Monoclinic SiSeI2 from first principles

This crystal was modelled from SiSeBr2 (C2/m; itself made from BiI by substitution) by replacing Br by I.

Method
Structure relaxed by rev-vdW-DF2 in the program VASP.

Computing times, on virtual CPUs of a shared server
Method | k-points | One run
rev-vdW-DF2 (VASP) | 12×12×5 | not given
rSCAN (GPAW) | 12×12×5 | 11 min on 8 CPUs
One run is the wall time to compute the 8-atom cell from scratch, at fixed geometry with those k-points, plus any analysis of its bands, orbitals and charges, which differs between methods.

A machine-learned potential finds that this structure, once disturbed, distorts and gains at least 155 meV per atom. The density of states is a broadened average over interpolated bands, and can be 20% or more from the value at the Fermi level itself. The formation energy's elemental references include the I2 molecule.

Structure
The crystal is monoclinic (C2/m). Its primitive cell in extended XYZ format, in Å:
8
Lattice="7.502 -1.7963 -0.7385 7.502 1.7963 -0.7385 -3.9274 0 9.6909" pbc="T T T"
Si 2.868 0 -0.195
Si 8.209 0 8.409
Se 9.011 0 6.298
Se 2.066 0 1.916
I 4.811 0 7.478
I 6.266 0 0.736
I 11.731 0 2.788
I -0.654 0 5.425

Properties
Formation energy (eV/atom): rev-vdW-DF2 gives −0.158
Volume per atom (Å³): rev-vdW-DF2 gives 31.35
Density of states at E_F (states/eV per atom): rev-vdW-DF2 gives 0.43

It has no band gap in rev-vdW-DF2, and the states at the Fermi level are mainly Se p and I p.